Relaxed structures: MgTa2O6

In MgTa2O6, one O atom in 24 (site 2 of 2) was replaced by H, As or Br. All runs used one cell of 36 atoms, in which the atoms and the lattice relaxed.

MgTa2O6 (P42/mnm), relaxed in revPBE0:
{"group": "P4_2/mnm", "cell": {"a": 4.744, "c": 9.218}, "sites": [["Mg", "2a", 0, 0, 0], ["O", "4g", 0.1875, 0.1875, 0.5], ["O", "8j", 0.2028, 0.2028, 0.1768], ["Ta", "4e", 0, 0, 0.332]]}

H substituting for O (site 2 of 2) in MgTa2O6 (P42/mnm), 1 in 24, spin-polarized, relaxed in r2SCAN:
36
Lattice="-4.7153 4.7153 0 -4.7331 -4.7331 -0.0185 0.0089 -4.7064 9.2178" pbc="T T T"
Mg -4.705 -4.705 -0.012
O -6.187 -1.471 -0.01
Mg -4.721 -0.005 0.001
O -3.248 1.467 0.012
Ta -2.309 -2.309 1.416
Ta -7.08 -2.365 1.534
O -5.647 -3.773 1.626
O -3.77 -1.006 1.645
O -8.489 -0.931 1.626
O -5.721 0.946 1.645
Ta -4.811 -4.811 3.049
H -3.349 -3.349 2.959
O -1.456 -1.456 3.02
O -6.136 -1.42 2.982
O -3.32 1.396 2.967
Ta -4.731 -0.016 3.087
O -3.812 -5.592 4.579
O -5.592 -3.812 4.579
Mg -7.085 -2.37 4.556
O -3.829 -0.911 4.609
O -5.627 0.886 4.609
Mg -2.322 -2.322 4.671
O -6.113 -6.113 6.228
Ta -4.693 -4.693 6.154
O -8.034 -3.319 6.171
O -3.289 -3.289 6.23
O -6.138 -1.423 6.207
Ta -4.744 -0.029 6.174
O -3.758 -5.661 7.593
O -5.661 -3.758 7.593
O -0.932 -3.762 7.602
Ta -7.123 -2.407 7.571
O -3.762 -0.932 7.602
Ta -2.336 -2.336 7.683
O -7.959 -3.244 9.198
O -6.157 -1.441 9.206

H substituting for O (site 2 of 2) in MgTa2O6 (P42/mnm), 1 in 24, spin-polarized, relaxed in PBEsol:
36
Lattice="-4.718 4.718 0 -4.7356 -4.7356 -0.0176 0.0082 -4.7098 9.2013" pbc="T T T"
Mg -4.707 -4.707 -0.012
O -6.189 -1.471 -0.009
Mg -4.723 -0.005 0.002
O -3.25 1.468 0.012
Ta -2.309 -2.309 1.413
Ta -7.085 -2.367 1.531
O -5.648 -3.771 1.627
O -3.77 -1.009 1.649
O -8.489 -0.93 1.627
O -5.727 0.948 1.649
Ta -4.813 -4.813 3.045
H -3.351 -3.351 2.955
O -1.456 -1.456 3.011
O -6.139 -1.421 2.973
O -3.324 1.394 2.954
Ta -4.736 -0.018 3.083
Mg -7.091 -2.373 4.548
O -3.813 -5.594 4.571
O -5.594 -3.813 4.571
O -3.831 -0.912 4.602
O -5.63 0.887 4.602
Mg -2.329 -2.329 4.659
Ta -4.696 -4.696 6.145
O -6.116 -6.116 6.222
O -8.042 -3.324 6.164
O -3.294 -3.294 6.224
O -6.141 -1.423 6.198
Ta -4.748 -0.03 6.163
O -3.76 -5.666 7.577
O -5.666 -3.76 7.577
O -0.935 -3.763 7.585
Ta -7.127 -2.409 7.559
O -3.763 -0.935 7.585
Ta -2.337 -2.337 7.668
O -7.964 -3.246 9.182
O -6.159 -1.441 9.183

As substituting for O (site 2 of 2) in MgTa2O6 (P42/mnm), 1 in 24, spin-polarized, relaxed in r2SCAN:
36
Lattice="-4.741 4.7147 0.0203 -4.8622 -4.8345 0.0312 -0.1107 -4.7844 9.3386" pbc="T T T"
Mg -4.738 -0.106 0.035
Mg -4.825 -4.726 0.053
O -6.37 -1.541 0.095
Ta -2.122 -2.333 1.396
O -5.98 -3.926 1.639
Ta -7.449 -2.389 1.605
O -8.9 -1.212 1.639
O -5.584 0.939 1.589
O -3.738 -1.038 1.713
O -6.291 -1.423 2.985
As -3.303 -3.695 3.11
O -1.471 -1.6 3.098
Ta -4.73 -0.158 3.136
O -3.332 1.345 3.06
Ta -5.422 -4.766 3.232
Mg -7.42 -2.409 4.706
O -3.897 -0.976 4.691
O -5.6 0.844 4.706
O -4.234 -5.785 4.766
O -5.982 -3.912 4.825
Mg -2.275 -2.317 4.879
Ta -4.789 -4.821 6.323
O -6.334 -1.453 6.279
Ta -4.922 -0.086 6.281
O -8.284 -3.464 6.361
O -3.429 -3.411 6.408
O -6.34 -6.227 6.495
O -3.952 -5.791 7.74
O -5.835 -3.865 7.741
O -1.03 -3.799 7.693
Ta -7.278 -2.573 7.721
O -3.892 -1.009 7.701
Ta -2.453 -2.356 7.839
O -6.343 -1.498 9.177
O -8.102 -3.351 9.306
O -3.373 -3.328 9.342

As substituting for O (site 2 of 2) in MgTa2O6 (P42/mnm), 1 in 24, spin-polarized, relaxed in PBEsol:
36
Lattice="-4.7376 4.7066 0.0216 -4.8577 -4.8254 0.0328 -0.113 -4.7761 9.3237" pbc="T T T"
Mg -4.742 -0.112 0.037
Mg -4.809 -4.712 0.058
O -6.371 -1.534 0.102
Ta -2.12 -2.312 1.394
O -5.97 -3.909 1.637
Ta -7.441 -2.387 1.604
O -5.57 0.944 1.592
O -8.907 -1.216 1.658
O -3.735 -1.053 1.721
O -6.301 -1.407 2.975
As -3.277 -3.72 3.089
O -1.481 -1.597 3.103
Ta -4.734 -0.143 3.133
O -3.322 1.33 3.057
Ta -5.414 -4.756 3.232
O -4.238 -5.774 4.748
Mg -7.413 -2.396 4.698
O -3.905 -0.986 4.688
O -5.597 0.848 4.689
O -5.968 -3.893 4.827
Mg -2.287 -2.314 4.876
Ta -4.796 -4.814 6.312
O -6.336 -1.444 6.271
Ta -4.908 -0.09 6.268
O -8.282 -3.461 6.351
O -3.427 -3.408 6.398
O -6.335 -6.209 6.493
O -3.951 -5.784 7.73
O -5.831 -3.855 7.728
O -1.028 -3.79 7.679
Ta -7.273 -2.559 7.711
O -3.891 -1.01 7.685
Ta -2.452 -2.366 7.827
O -6.334 -1.487 9.155
O -8.096 -3.341 9.297
O -3.375 -3.329 9.326

As substituting for O (site 2 of 2) in MgTa2O6 (P42/mnm), 1 in 24, spin-polarized, relaxed in revPBE0:
36
Lattice="-4.7665 4.7424 0.0193 -4.8965 -4.8712 0.0372 -0.1201 -4.8235 9.368" pbc="T T T"
Mg -4.759 -0.105 0.038
Mg -4.856 -4.756 0.066
O -6.416 -1.573 0.092
Ta -2.137 -2.371 1.398
Ta -7.503 -2.42 1.621
O -8.929 -1.217 1.648
O -5.634 0.937 1.59
O -6.016 -3.959 1.681
O -3.767 -1.045 1.731
O -6.322 -1.436 2.983
As -3.331 -3.705 3.139
O -1.476 -1.612 3.083
Ta -4.764 -0.184 3.142
O -3.375 1.362 3.053
Ta -5.44 -4.826 3.248
Mg -7.486 -2.455 4.726
O -3.933 -0.976 4.698
O -5.632 0.828 4.733
O -4.267 -5.822 4.797
O -6.025 -3.97 4.825
Mg -2.281 -2.329 4.891
Ta -4.816 -4.847 6.35
O -6.372 -1.478 6.311
Ta -4.973 -0.095 6.305
O -8.344 -3.497 6.404
O -3.468 -3.446 6.445
O -6.389 -6.287 6.53
O -1.05 -3.837 7.708
Ta -7.331 -2.599 7.743
O -3.918 -1.026 7.712
O -3.985 -5.834 7.755
O -5.887 -3.897 7.752
Ta -2.472 -2.36 7.863
O -6.401 -1.531 9.22
O -8.152 -3.375 9.332
O -3.39 -3.345 9.378

As substituting for O (site 2 of 2) in MgTa2O6 (P42/mnm), 1 in 24, spin-polarized, relaxed in HSE06:
36
Lattice="-4.7395 4.7145 0.0185 -4.8681 -4.8419 0.0333 -0.1148 -4.7919 9.3322" pbc="T T T"
Mg -4.739 -0.105 0.035
Mg -4.825 -4.728 0.059
O -6.379 -1.556 0.093
Ta -2.13 -2.343 1.391
Ta -7.451 -2.396 1.608
O -8.893 -1.213 1.642
O -5.593 0.933 1.586
O -5.984 -3.934 1.656
O -3.742 -1.041 1.718
O -6.292 -1.426 2.974
O -3.342 1.348 3.049
As -3.305 -3.695 3.122
O -1.473 -1.606 3.082
Ta -4.736 -0.163 3.13
Ta -5.417 -4.79 3.23
Mg -7.433 -2.428 4.703
O -3.905 -0.974 4.684
O -5.597 0.831 4.706
O -4.243 -5.791 4.768
O -5.986 -3.934 4.813
Mg -2.273 -2.318 4.875
Ta -4.798 -4.826 6.32
O -6.336 -1.465 6.28
Ta -4.924 -0.095 6.275
O -8.293 -3.475 6.366
O -3.44 -3.423 6.414
O -6.348 -6.244 6.496
O -3.96 -5.8 7.73
O -5.847 -3.874 7.728
O -1.034 -3.809 7.683
Ta -7.284 -2.576 7.711
O -3.892 -1.016 7.688
Ta -2.456 -2.363 7.833
O -6.353 -1.514 9.173
O -8.103 -3.355 9.298
O -3.372 -3.328 9.338

Br substituting for O (site 2 of 2) in MgTa2O6 (P42/mnm), 1 in 24, relaxed in r2SCAN:
36
Lattice="-4.6996 4.6996 0 -4.895 -4.895 0.0261 -0.1229 -4.8224 9.3091" pbc="T T T"
O -3.238 1.461 0.008
O -6.336 -1.636 0.082
Ta -2.281 -2.281 1.276
Ta -7.264 -2.565 1.617
O -3.763 -0.981 1.608
O -5.68 0.937 1.608
O -5.959 -4.101 1.69
O -8.801 -1.26 1.69
O -6.23 -1.53 2.961
O -3.346 1.353 3.018
Ta -5.216 -5.216 3.136
O -1.635 -1.635 3.103
Ta -4.777 -0.078 3.093
Br -3.492 -3.492 3.181
Mg -7.272 -2.573 4.613
O -4.143 -5.919 4.698
O -5.919 -4.143 4.698
O -3.885 -0.947 4.668
O -5.647 0.814 4.668
Mg -2.301 -2.301 4.914
O -6.275 -1.576 6.235
Ta -4.837 -0.138 6.221
Ta -4.863 -4.863 6.255
O -8.26 -3.56 6.294
O -3.451 -3.451 6.358
O -6.324 -6.324 6.48
Ta -7.282 -2.582 7.581
O -3.942 -5.837 7.691
O -5.837 -3.942 7.691
O -1.039 -3.862 7.669
O -3.862 -1.039 7.669
Ta -2.442 -2.442 7.819
O -6.272 -1.572 9.136
Mg -4.95 -9.65 9.333
Mg -4.898 -4.898 9.315
O -8.116 -3.416 9.277

Br substituting for O (site 2 of 2) in MgTa2O6 (P42/mnm), 1 in 24, relaxed in PBEsol:
36
Lattice="-4.6995 4.6995 0 -4.8887 -4.8887 0.0298 -0.1233 -4.8228 9.294" pbc="T T T"
O -3.241 1.458 0.008
O -6.329 -1.63 0.09
Ta -2.267 -2.267 1.28
Ta -7.268 -2.569 1.617
O -3.755 -0.979 1.613
O -5.678 0.944 1.613
O -5.959 -4.098 1.691
O -8.797 -1.26 1.691
O -6.223 -1.524 2.951
O -3.349 1.35 3.014
Ta -5.213 -5.213 3.131
O -1.644 -1.644 3.113
Ta -4.783 -0.084 3.091
Br -3.491 -3.491 3.166
Mg -7.266 -2.567 4.612
O -4.137 -5.912 4.69
O -5.912 -4.137 4.69
O -3.887 -0.951 4.657
O -5.651 0.813 4.657
Mg -2.305 -2.305 4.916
Ta -4.857 -4.857 6.243
O -6.269 -1.57 6.229
Ta -4.835 -0.135 6.21
O -8.258 -3.559 6.287
O -3.449 -3.449 6.351
O -6.312 -6.312 6.482
Ta -7.276 -2.576 7.578
O -3.937 -5.834 7.678
O -5.834 -3.937 7.678
O -1.038 -3.857 7.652
O -3.857 -1.038 7.652
Ta -2.439 -2.439 7.81
O -6.263 -1.563 9.109
Mg -9.638 -4.938 9.321
Mg -4.9 -4.9 9.301
O -8.108 -3.408 9.267

Br substituting for O (site 2 of 2) in MgTa2O6 (P42/mnm), 1 in 24, relaxed in HSE06:
36
Lattice="-4.6976 4.6976 0 -4.8958 -4.8958 0.0275 -0.1256 -4.8232 9.3024" pbc="T T T"
O -3.231 1.466 0.008
O -6.342 -1.644 0.081
Ta -2.286 -2.286 1.277
Ta -7.271 -2.573 1.62
O -3.765 -0.987 1.611
O -5.685 0.933 1.611
O -5.955 -4.101 1.697
O -8.799 -1.258 1.697
O -6.23 -1.532 2.951
O -3.347 1.351 3.01
Ta -5.216 -5.216 3.135
O -1.633 -1.633 3.095
Ta -4.785 -0.087 3.089
Br -3.49 -3.49 3.184
Mg -7.276 -2.578 4.61
O -4.147 -5.912 4.696
O -5.912 -4.147 4.696
O -3.894 -0.947 4.663
O -5.645 0.803 4.663
Mg -2.297 -2.297 4.911
O -6.277 -1.579 6.236
Ta -4.833 -0.135 6.216
Ta -4.858 -4.858 6.252
O -8.262 -3.564 6.301
O -3.454 -3.454 6.358
O -6.326 -6.326 6.479
Ta -7.278 -2.58 7.574
O -3.944 -5.839 7.679
O -5.839 -3.944 7.679
O -1.043 -3.863 7.658
O -3.863 -1.043 7.658
Ta -2.438 -2.438 7.815
O -6.281 -1.583 9.135
Mg -9.651 -4.954 9.327
Mg -4.899 -4.899 9.309
O -8.111 -3.414 9.27
